Relaxed structures: ScInN2

In ScInN2, every In atom was replaced by Al or Ga. Each began in the structure of ScInN2, and the atoms and the lattice relaxed within its symmetry.

ScInN2 (Pmmn), relaxed in PBE (VASP):
{"group": "Pmmn", "origin": 2, "cell": {"a": 3.28, "b": 4.624, "c": 6.485}, "sites": [["In", "2a", 0.25, 0.25, 0.6299], ["N", "2b", 0.25, 0.75, 0.1079], ["N", "2b", 0.25, 0.75, 0.6287], ["Sc", "2a", 0.25, 0.25, 0.1237]]}

ScInN2 (Pmmn), relaxed in MS2 (VASP):
{"group": "Pmmn", "origin": 2, "cell": {"a": 3.254, "b": 4.589, "c": 6.437}, "sites": [["In", "2a", 0.25, 0.25, 0.6284], ["N", "2b", 0.25, 0.75, 0.1112], ["N", "2b", 0.25, 0.75, 0.6284], ["Sc", "2a", 0.25, 0.25, 0.1253]]}

ScAlN2 (Pmmn), relaxed in PBE (VASP):
{"group": "Pmmn", "origin": 2, "cell": {"a": 3.025, "b": 4.405, "c": 6.042}, "sites": [["Al", "2a", 0.25, 0.25, 0.622], ["N", "2b", 0.25, 0.75, 0.1397], ["N", "2b", 0.25, 0.75, 0.6043], ["Sc", "2a", 0.25, 0.25, 0.1348]]}

ScAlN2 (Pmmn), relaxed in MS2 (VASP):
{"group": "Pmmn", "origin": 2, "cell": {"a": 3.005, "b": 4.392, "c": 6.007}, "sites": [["Al", "2a", 0.25, 0.25, 0.6215], ["N", "2b", 0.25, 0.75, 0.1405], ["N", "2b", 0.25, 0.75, 0.603], ["Sc", "2a", 0.25, 0.25, 0.1343]]}

ScGaN2 (Pmmn), relaxed in PBE (VASP):
{"group": "Pmmn", "origin": 2, "cell": {"a": 3.114, "b": 4.49, "c": 6.116}, "sites": [["Ga", "2a", 0.25, 0.25, 0.6259], ["N", "2b", 0.25, 0.75, 0.1261], ["N", "2b", 0.25, 0.75, 0.6082], ["Sc", "2a", 0.25, 0.25, 0.1347]]}

ScGaN2 (Pmmn), relaxed in MS2 (VASP):
{"group": "Pmmn", "origin": 2, "cell": {"a": 3.089, "b": 4.469, "c": 6.06}, "sites": [["Ga", "2a", 0.25, 0.25, 0.627], ["N", "2b", 0.25, 0.75, 0.1274], ["N", "2b", 0.25, 0.75, 0.6058], ["Sc", "2a", 0.25, 0.25, 0.136]]}

ScGaN2 (Pmmn), held on the lattice of ScInN2, relaxed in PBE (VASP):
{"group": "Pmmn", "origin": 2, "cell": {"a": 3.28, "b": 4.624, "c": 6.485}, "sites": [["Ga", "2a", 0.25, 0.25, 0.6141], ["N", "2b", 0.25, 0.75, 0.1159], ["N", "2b", 0.25, 0.75, 0.6047], ["Sc", "2a", 0.25, 0.25, 0.1243]]}

ScGaN2 (Pmmn), held on the lattice of ScInN2, relaxed in MS2 (VASP):
{"group": "Pmmn", "origin": 2, "cell": {"a": 3.254, "b": 4.588, "c": 6.439}, "sites": [["Ga", "2a", 0.25, 0.25, 0.6142], ["N", "2b", 0.25, 0.75, 0.122], ["N", "2b", 0.25, 0.75, 0.6057], ["Sc", "2a", 0.25, 0.25, 0.1279]]}
